Relaxed structures: HgZn7Te8

In HgZn7Te8, every Zn atom was replaced by Be or Mg. Each began in the structure of HgZn7Te8, and the atoms and the lattice relaxed within its symmetry.

HgZn7Te8 (Pm), relaxed in RPBE (SIESTA):
{"group": "Pm", "cell": {"a": 7.82, "b": 4.515, "c": 14.968, "beta": 99.99}, "sites": [["Hg", "1a", 0.6268, 0, 0.8771], ["Te", "1a", 0.1862, 0, 0.5601], ["Te", "1a", 0.4371, 0, 0.3136], ["Te", "1a", 0.6915, 0, 0.0725], ["Te", "1a", 0.9485, 0, 0.809], ["Te", "1b", 0.1874, 0.5, 0.0623], ["Te", "1b", 0.4223, 0.5, 0.8051], ["Te", "1b", 0.6871, 0.5, 0.5619], ["Te", "1b", 0.939, 0.5, 0.3149], ["Zn", "1a", 0.1252, 0, 0.3748], ["Zn", "1a", 0.3729, 0, 0.1271], ["Zn", "1a", 0.8754, 0, 0.6225], ["Zn", "1b", 0.1246, 0.5, 0.8746], ["Zn", "1b", 0.3714, 0.5, 0.62], ["Zn", "1b", 0.6246, 0.5, 0.3751], ["Zn", "1b", 0.8801, 0.5, 0.1294]]}

HgBe7Te8 (Pm), relaxed in PBEsol (VASP):
{"group": "Pm", "cell": {"a": 7.028, "b": 4.036, "c": 13.467, "beta": 99.85}, "sites": [["Be", "1a", 0.1244, 0, 0.3747], ["Be", "1a", 0.3709, 0, 0.1296], ["Be", "1a", 0.8759, 0, 0.6197], ["Be", "1b", 0.1245, 0.5, 0.873], ["Be", "1b", 0.367, 0.5, 0.6146], ["Be", "1b", 0.6242, 0.5, 0.3754], ["Be", "1b", 0.8852, 0.5, 0.1343], ["Hg", "1a", 0.633, 0, 0.8824], ["Te", "1a", 0.1837, 0, 0.5558], ["Te", "1a", 0.4349, 0, 0.3147], ["Te", "1a", 0.6959, 0, 0.0868], ["Te", "1a", 0.9629, 0, 0.8038], ["Te", "1b", 0.1881, 0.5, 0.0619], ["Te", "1b", 0.4024, 0.5, 0.7948], ["Te", "1b", 0.6863, 0.5, 0.5612], ["Te", "1b", 0.9408, 0.5, 0.3172]]}

HgMg7Te8 (Pm), relaxed in PBEsol (VASP):
{"group": "Pm", "cell": {"a": 7.89, "b": 4.57, "c": 15.118, "beta": 100.11}, "sites": [["Hg", "1a", 0.6243, 0, 0.8747], ["Mg", "1a", 0.125, 0, 0.3748], ["Mg", "1a", 0.3748, 0, 0.1253], ["Mg", "1a", 0.8748, 0, 0.6244], ["Mg", "1b", 0.123, 0.5, 0.8767], ["Mg", "1b", 0.3752, 0.5, 0.6234], ["Mg", "1b", 0.6252, 0.5, 0.3748], ["Mg", "1b", 0.8757, 0.5, 0.1251], ["Te", "1a", 0.1877, 0, 0.5622], ["Te", "1a", 0.4381, 0, 0.3129], ["Te", "1a", 0.6886, 0, 0.0648], ["Te", "1a", 0.9411, 0, 0.8117], ["Te", "1b", 0.1885, 0.5, 0.0635], ["Te", "1b", 0.4318, 0.5, 0.8107], ["Te", "1b", 0.6884, 0.5, 0.5623], ["Te", "1b", 0.938, 0.5, 0.3127]]}

HgMg7Te8 (Pm), relaxed in RPBE (SIESTA):
{"group": "Pm", "cell": {"a": 8.108, "b": 4.691, "c": 15.546, "beta": 100.11}, "sites": [["Hg", "1a", 0.6239, 0, 0.8746], ["Mg", "1a", 0.125, 0, 0.3746], ["Mg", "1a", 0.3748, 0, 0.1259], ["Mg", "1a", 0.8756, 0, 0.6246], ["Mg", "1b", 0.1242, 0.5, 0.8763], ["Mg", "1b", 0.3743, 0.5, 0.6226], ["Mg", "1b", 0.6253, 0.5, 0.375], ["Mg", "1b", 0.8757, 0.5, 0.1261], ["Te", "1a", 0.1873, 0, 0.5616], ["Te", "1a", 0.438, 0, 0.3131], ["Te", "1a", 0.6885, 0, 0.0654], ["Te", "1a", 0.9421, 0, 0.8117], ["Te", "1b", 0.1879, 0.5, 0.0634], ["Te", "1b", 0.431, 0.5, 0.8097], ["Te", "1b", 0.6883, 0.5, 0.5624], ["Te", "1b", 0.938, 0.5, 0.3131]]}
